Crystal record: CaMg2Pb (P4/mmm)

This crystal was built from SrMg2Tl (P4/mmm; itself made from MgTl by substitution) by replacing Tl by Pb, then replacing Sr by Ca.

We optimised the atoms and lattice with plane-wave r2SCAN in VASP, keeping the symmetry. For comparison we relaxed it with PBEsol (VASP) and the machine-learned potential PET-MAD-S 1.6.

Computing times, on virtual CPUs of a shared Intel Xeon server
Method | k-points | One run
r2SCAN (VASP) | 10×10×5 | not given
r2SCAN (GPAW) | 10×10×5 | 2.2 min on 4 CPUs
PBEsol (VASP) | 10×10×5 | not given
PET-MAD-S 1.6 | n/a | under 1 s on 1 CPU
One run is the wall time to compute the 4-atom cell from scratch, at fixed geometry with those k-points, plus any analysis of its bands, orbitals and charges, which differs between methods.

The Fermi velocity is from interpolated bands, which at times puts it 10 to 20% too low. The density of states is a broadened average over interpolated bands, and can be 20% or more from the value at the Fermi level itself.

Property | r2SCAN | PBEsol | PET-MAD-S 1.6
Formation energy (eV/atom) | −0.130 | −0.137 | −0.115
Volume per atom (Å³) | 27.80 | 27.14 | 27.77
Density of states at E_F (states/eV per atom) | 0.52 | 0.55 | n/a
Highest phonon at Γ (cm⁻¹) | n/a | 206 | 195
Mean Fermi velocity (10⁵ m/s) | 7.1 | 6.6 | n/a

It has no band gap in r2SCAN. Local-orbital optB88-vdW in the program CP2K has no result, as it relaxes the parent to another structure.

At 0 K, PBEsol finds no imaginary vibration at the zone centre, though PET-MAD-S 1.6 finds almost no stiffness against one strain.

The crystal is tetragonal (P4/mmm). Its primitive cell in JSON:
{"lattice_angstrom": [[4.0792, 0.0, 0.0], [0.0, 4.0792, 0.0], [0.0, 0.0, 6.6841]], "species": ["Mg", "Mg", "Ca", "Pb"], "fractional": [[0.0, 0.0, 0.7275], [0.0, 0.0, 0.2725], [0.5, 0.5, 0.0], [0.5, 0.5, 0.5]]}